Computed properties of Sn3C2Ge (P3m1)

This crystal was built from Si3C2Ge (P3m1; itself made from SiC by substitution) by replacing Si by Sn.

PBE: plane-wave DFT (VASP), gave the structure
PET-MAD-S 1.6: machine-learned potential, relaxed for itself

Computing times, on virtual CPUs of a shared Intel Xeon (Granite Rapids) server
Method | k-points | One run
PBE (VASP) | 11×11×4 | 2.3 min on 1 CPU
PET-MAD-S 1.6 | n/a | under 1 s on 1 CPU
One run is the wall time to compute the 6-atom cell from scratch, at fixed geometry with those k-points, plus any analysis of its bands, orbitals and charges, which differs between methods.

The density of states is a broadened average over interpolated bands, and can be 20% or more from the value at the Fermi level itself. The formation energy's elemental references include diamond-cubic C. The k-mesh alone can make changes of about 3% in the density of states, so its trend here is hardly resolved.

The crystal is trigonal, P3m1 (No. 156), with a = 3.815 Å, c = 9.724 Å. Its sites are C 1a (0, 0, 0.018), 1b (1/3, 2/3, 0.315); Sn 1a (0, 0, 0.790), 1c (2/3, 1/3, 0.383), 1b (1/3, 2/3, 0.086); Ge 1c (2/3, 1/3, 0.658).

Property | PBE | PET-MAD-S 1.6
Formation energy (eV/atom) | 0.738 | 0.696
Volume per atom (Å³) | 20.43 | 19.59
Bulk modulus (GPa) | n/a | 89
Density of states at E_F (states/eV per atom) | 0.23 | n/a

It has no band gap in PBE.

At 0 K, PET-MAD-S 1.6 finds no imaginary vibration in a supercell of 24 atoms. In PBE it is unstable against its elements.